Relaxed structures: Sc5Rh

In Sc5Rh, every Rh atom was replaced by Ru, Pd, Ir or Au. Each began in the structure of Sc5Rh, and the atoms and the lattice relaxed within its symmetry.

Sc5Rh (C2/m), relaxed in PBEsol (our DFT code):
{"group": "C2/m", "cell": {"a": 10.954, "b": 3.321, "c": 7.501, "beta": 111.18}, "sites": [["Rh", "2c", 0, 0, 0.5], ["Sc", "2a", 0, 0, 0], ["Sc", "4i", 0.1374, 0.5, 0.3672], ["Sc", "4i", 0.1672, 0.5, 0.7965]]}

Sc5Rh (C2/m), relaxed in SOGGA (VASP):
{"group": "C2/m", "cell": {"a": 10.96, "b": 3.315, "c": 7.506, "beta": 111.22}, "sites": [["Rh", "2c", 0, 0, 0.5], ["Sc", "2a", 0, 0, 0], ["Sc", "4i", 0.1376, 0.5, 0.367], ["Sc", "4i", 0.1671, 0.5, 0.7961]]}

Sc5Rh (C2/m), relaxed in r2SCAN+D3(BJ) (our DFT code):
{"group": "C2/m", "cell": {"a": 11.046, "b": 3.337, "c": 7.557, "beta": 111.34}, "sites": [["Rh", "2c", 0, 0, 0.5], ["Sc", "2a", 0, 0, 0], ["Sc", "4i", 0.1371, 0.5, 0.3679], ["Sc", "4i", 0.167, 0.5, 0.7948]]}

Sc5Rh (C2/m), relaxed in HSE06 (our DFT code):
{"group": "C2/m", "cell": {"a": 11.16, "b": 3.336, "c": 7.742, "beta": 111.68}, "sites": [["Rh", "2c", 0, 0, 0.5], ["Sc", "2a", 0, 0, 0], ["Sc", "4i", 0.1363, 0.5, 0.3702], ["Sc", "4i", 0.1675, 0.5, 0.789]]}

Sc5Ru (C2/m), relaxed in PBEsol (our DFT code):
{"group": "C2/m", "cell": {"a": 11.057, "b": 3.272, "c": 7.582, "beta": 111.75}, "sites": [["Ru", "2c", 0, 0, 0.5], ["Sc", "2a", 0, 0, 0], ["Sc", "4i", 0.1365, 0.5, 0.3657], ["Sc", "4i", 0.1639, 0.5, 0.7883]]}

Sc5Ru (C2/m), relaxed in HSE06 (our DFT code):
{"group": "C2/m", "cell": {"a": 11.226, "b": 3.311, "c": 7.771, "beta": 111.74}, "sites": [["Ru", "2c", 0, 0, 0.5], ["Sc", "2a", 0, 0, 0], ["Sc", "4i", 0.1354, 0.5, 0.3681], ["Sc", "4i", 0.1631, 0.5, 0.7814]]}

Sc5Pd (C2/m), relaxed in PBEsol (our DFT code):
{"group": "C2/m", "cell": {"a": 10.986, "b": 3.367, "c": 7.473, "beta": 111.04}, "sites": [["Pd", "2c", 0, 0, 0.5], ["Sc", "2a", 0, 0, 0], ["Sc", "4i", 0.1415, 0.5, 0.363], ["Sc", "4i", 0.1686, 0.5, 0.8022]]}

Sc5Pd (C2/m), relaxed in HSE06 (our DFT code):
{"group": "C2/m", "cell": {"a": 11.223, "b": 3.401, "c": 7.715, "beta": 111.74}, "sites": [["Pd", "2c", 0, 0, 0.5], ["Sc", "2a", 0, 0, 0], ["Sc", "4i", 0.1398, 0.5, 0.3665], ["Sc", "4i", 0.1699, 0.5, 0.795]]}

Sc5Ir (C2/m), relaxed in PBEsol (our DFT code):
{"group": "C2/m", "cell": {"a": 11.001, "b": 3.325, "c": 7.506, "beta": 111.67}, "sites": [["Ir", "2c", 0, 0, 0.5], ["Sc", "2a", 0, 0, 0], ["Sc", "4i", 0.1388, 0.5, 0.3658], ["Sc", "4i", 0.1638, 0.5, 0.7917]]}

Sc5Ir (C2/m), relaxed in HSE06 (our DFT code):
{"group": "C2/m", "cell": {"a": 11.21, "b": 3.31, "c": 7.806, "beta": 112.41}, "sites": [["Ir", "2c", 0, 0, 0.5], ["Sc", "2a", 0, 0, 0], ["Sc", "4i", 0.1373, 0.5, 0.3684], ["Sc", "4i", 0.1657, 0.5, 0.7844]]}

Sc5Au (C2/m), relaxed in PBEsol (our DFT code):
{"group": "C2/m", "cell": {"a": 11.053, "b": 3.42, "c": 7.52, "beta": 111.72}, "sites": [["Au", "2c", 0, 0, 0.5], ["Sc", "2a", 0, 0, 0], ["Sc", "4i", 0.1461, 0.5, 0.3581], ["Sc", "4i", 0.1684, 0.5, 0.8058]]}

Sc5Au (C2/m), relaxed in SOGGA (VASP):
{"group": "C2/m", "cell": {"a": 11.055, "b": 3.414, "c": 7.527, "beta": 111.75}, "sites": [["Au", "2c", 0, 0, 0.5], ["Sc", "2a", 0, 0, 0], ["Sc", "4i", 0.1459, 0.5, 0.3583], ["Sc", "4i", 0.1684, 0.5, 0.8053]]}

Sc5Au (C2/m), relaxed in r2SCAN+D3(BJ) (our DFT code):
{"group": "C2/m", "cell": {"a": 11.14, "b": 3.448, "c": 7.562, "beta": 111.99}, "sites": [["Au", "2c", 0, 0, 0.5], ["Sc", "2a", 0, 0, 0], ["Sc", "4i", 0.1457, 0.5, 0.3593], ["Sc", "4i", 0.1684, 0.5, 0.8035]]}

Sc5Au (C2/m), relaxed in HSE06 (our DFT code):
{"group": "C2/m", "cell": {"a": 11.28, "b": 3.461, "c": 7.773, "beta": 112.68}, "sites": [["Au", "2c", 0, 0, 0.5], ["Sc", "2a", 0, 0, 0], ["Sc", "4i", 0.1443, 0.5, 0.3616], ["Sc", "4i", 0.17, 0.5, 0.7974]]}
